Relaxed structures: Ba2Hf3O8

In Ba2Hf3O8, one O atom in 16 (site 1 of 3) was replaced by P or S. All runs used one cell of 26 atoms, in which the atoms and the lattice relaxed.

Ba2Hf3O8 (C2/m), relaxed in HSE06 (VASP):
{"group": "C2/m", "cell": {"a": 12.526, "b": 6.534, "c": 5.495, "beta": 110.33}, "sites": [["Ba", "4i", 0.2186, 0.5, 0.1657], ["Hf", "2a", 0, 0, 0], ["Hf", "4h", 0, 0.2615, 0.5], ["O", "4i", 0.09, 0, 0.4017], ["O", "4i", 0.0996, 0.5, 0.4713], ["O", "8j", 0.0944, 0.2151, 0.8853]]}

Ba2Hf3O8 (C2/m), relaxed in SG4 (VASP):
{"group": "C2/m", "cell": {"a": 12.434, "b": 6.514, "c": 5.481, "beta": 110.28}, "sites": [["Ba", "4i", 0.2191, 0.5, 0.1652], ["Hf", "2a", 0, 0, 0], ["Hf", "4h", 0, 0.2612, 0.5], ["O", "4i", 0.091, 0, 0.4024], ["O", "4i", 0.1007, 0.5, 0.4712], ["O", "8j", 0.0957, 0.2154, 0.8864]]}

P substituting for O (site 1 of 3) in Ba2Hf3O8 (C2/m), 1 in 16, spin-polarized, relaxed in HSE06 (VASP):
26
Lattice="0 -6.6246 0 6.1146 3.3123 0.1039 -3.5559 0 10.6945" pbc="T T T"
O 4.802 -1.916 0.828
O 4.802 1.916 0.828
Ba 2.247 -3.312 0.969
P 1.118 0 2.08
O 0.341 -3.312 2.585
Hf 5.183 -1.553 2.844
Hf 5.183 1.553 2.844
O 3.904 0 3.076
O 3.994 -3.312 3.334
O -0.46 -5.178 4.74
O -0.46 -1.447 4.74
Ba 1.943 0 4.902
Hf 4.335 -3.312 5.45
O 2.93 -1.939 6.094
O 2.93 1.939 6.094
Ba 0.579 -3.312 6.19
O -1.383 0 7.427
O -1.431 -3.312 7.719
Hf 3.435 -1.575 8.056
Hf 3.435 1.575 8.056
O 2.121 0 8.212
O 2.09 -3.312 8.612
O -2.229 -5.168 9.897
O -2.229 -1.456 9.897
Ba 0.137 0 9.955
Hf 2.514 -3.312 10.61

P substituting for O (site 1 of 3) in Ba2Hf3O8 (C2/m), 1 in 16, spin-polarized, relaxed in PBEsol (VASP):
26
Lattice="0 -6.5933 0 6.0555 3.2966 0.0945 -3.5374 0 10.6616" pbc="T T T"
O 4.72 -1.9 0.804
O 4.72 1.9 0.804
Ba 2.237 -3.297 0.962
P 1.125 0 2.071
O 0.35 -3.297 2.578
Hf 5.132 -1.557 2.815
Hf 5.132 1.557 2.815
O 3.837 0 3.038
O 3.933 -3.297 3.313
O -0.441 -5.15 4.721
O -0.441 -1.443 4.721
Ba 1.919 0 4.879
Hf -1.763 0 5.334
O 2.886 -1.929 6.065
O 2.886 1.929 6.065
Ba 0.57 -3.297 6.17
O -1.361 0 7.414
O -1.409 -3.297 7.71
Hf 3.389 -1.57 8.03
Hf 3.389 1.57 8.03
O 2.071 0 8.175
O 2.051 -3.297 8.569
O -2.214 -5.138 9.884
O -2.214 -1.455 9.884
Ba 0.109 0 9.918
Hf 2.463 -3.297 10.581

P substituting for O (site 1 of 3) in Ba2Hf3O8 (C2/m), 1 in 16, spin-polarized, relaxed in r2SCAN (VASP):
26
Lattice="0 -6.6269 0 6.1195 3.3135 0.103 -3.5607 0 10.7072" pbc="T T T"
O 4.8 -1.913 0.825
O 4.8 1.913 0.825
Ba 2.256 -3.313 0.971
P 1.117 0 2.08
O 0.344 -3.313 2.602
Hf 5.187 -1.556 2.844
Hf 5.187 1.556 2.844
O 3.902 0 3.072
O 3.987 -3.313 3.337
O -0.461 -5.178 4.744
O -0.461 -1.449 4.744
Ba 1.944 0 4.91
Hf -1.78 0 5.352
O 2.937 -1.94 6.102
O 2.937 1.94 6.102
Ba 0.581 -3.313 6.197
O -1.377 0 7.441
O -1.426 -3.313 7.742
Hf 3.439 -1.575 8.065
Hf 3.439 1.575 8.065
O 2.117 0 8.202
O 2.084 -3.313 8.621
O -2.239 -5.167 9.911
O -2.239 -1.46 9.911
Ba 0.137 0 9.959
Hf 2.512 -3.313 10.623

S substituting for O (site 1 of 3) in Ba2Hf3O8 (C2/m), 1 in 16, relaxed in HSE06 (VASP):
26
Lattice="0 -6.5978 0 6.2004 3.2989 0.1133 -3.5837 0 10.5571" pbc="T T T"
O 4.805 -1.892 0.788
O 4.805 1.892 0.788
Ba 2.315 -3.299 0.938
S 1.021 0 2.073
O 0.353 -3.299 2.481
Hf 5.265 -1.547 2.795
Hf 5.265 1.547 2.795
O 4.026 0 3.072
O 4.068 -3.299 3.297
O -0.425 -5.161 4.67
O -0.425 -1.437 4.67
Ba 2.023 0 4.795
Hf -1.763 0 5.283
O 3.023 -1.925 6.018
O 3.023 1.925 6.018
Ba 0.621 -3.299 6.135
O -1.384 0 7.364
O -1.429 -3.299 7.664
Hf 3.502 -1.57 7.986
Hf 3.502 1.57 7.986
O 2.185 0 8.122
O 2.148 -3.299 8.502
O -2.273 -5.158 9.829
O -2.273 -1.439 9.829
Ba 0.136 0 9.801
Hf 2.514 -3.299 10.52

S substituting for O (site 1 of 3) in Ba2Hf3O8 (C2/m), 1 in 16, relaxed in PBEsol (VASP):
26
Lattice="0 -6.5738 0 6.1418 3.2869 0.1027 -3.5675 0 10.5304" pbc="T T T"
O 4.737 -1.881 0.77
O 4.737 1.881 0.77
Ba 2.299 -3.287 0.929
S 1.016 0 2.062
O 0.363 -3.287 2.476
Hf 5.21 -1.545 2.775
Hf 5.21 1.545 2.775
O 3.966 0 3.059
O 4.009 -3.287 3.276
O -0.408 -5.141 4.659
O -0.408 -1.433 4.659
Ba 1.988 0 4.775
Hf -1.751 0 5.271
O 2.974 -1.918 5.989
O 2.974 1.918 5.989
Ba 0.613 -3.287 6.116
O -1.367 0 7.353
O -1.41 -3.287 7.652
Hf 3.456 -1.566 7.958
Hf 3.456 1.566 7.958
O 2.135 0 8.089
O 2.105 -3.287 8.46
O -2.256 -5.137 9.815
O -2.256 -1.437 9.815
Ba 0.108 0 9.768
Hf 2.464 -3.287 10.482

S substituting for O (site 1 of 3) in Ba2Hf3O8 (C2/m), 1 in 16, relaxed in r2SCAN (VASP):
26
Lattice="0 -6.5994 0 6.2058 3.2997 0.1154 -3.5835 0 10.5727" pbc="T T T"
O 4.809 -1.89 0.792
O 4.809 1.89 0.792
Ba 2.321 -3.3 0.942
S 1.029 0 2.069
O 0.359 -3.3 2.498
Hf 5.27 -1.547 2.802
Hf 5.27 1.547 2.802
O 4.027 0 3.076
O 4.066 -3.3 3.303
O -0.423 -5.161 4.675
O -0.423 -1.439 4.675
Ba 2.02 0 4.807
Hf -1.761 0 5.291
O 3.032 -1.926 6.029
O 3.032 1.926 6.029
Ba 0.627 -3.3 6.146
O -1.376 0 7.378
O -1.423 -3.3 7.688
Hf 3.508 -1.57 8
Hf 3.508 1.57 8
O 2.184 0 8.12
O 2.147 -3.3 8.514
O -2.278 -5.156 9.843
O -2.278 -1.443 9.843
Ba 0.137 0 9.813
Hf 2.515 -3.3 10.536

S substituting for O (site 1 of 3) in Ba2Hf3O8 (C2/m), 1 in 16, relaxed in SG4 (VASP):
26
Lattice="0 -6.5718 0 6.1491 3.2859 0.1059 -3.5662 0 10.5323" pbc="T T T"
O 4.746 -1.88 0.773
O 4.746 1.88 0.773
Ba 2.3 -3.286 0.932
S 1.017 0 2.065
O 0.365 -3.286 2.478
Hf 5.219 -1.545 2.779
Hf 5.219 1.545 2.779
O 3.974 0 3.061
O 4.016 -3.286 3.281
O -0.407 -5.139 4.66
O -0.407 -1.433 4.66
Ba 1.994 0 4.775
Hf -1.75 0 5.272
O 2.98 -1.916 5.992
O 2.98 1.916 5.992
Ba 0.615 -3.286 6.118
O -1.366 0 7.353
O -1.41 -3.286 7.65
Hf 3.463 -1.566 7.961
Hf 3.463 1.566 7.961
O 2.142 0 8.096
O 2.112 -3.286 8.466
O -2.253 -5.135 9.816
O -2.253 -1.437 9.816
Ba 0.112 0 9.775
Hf 2.475 -3.286 10.488
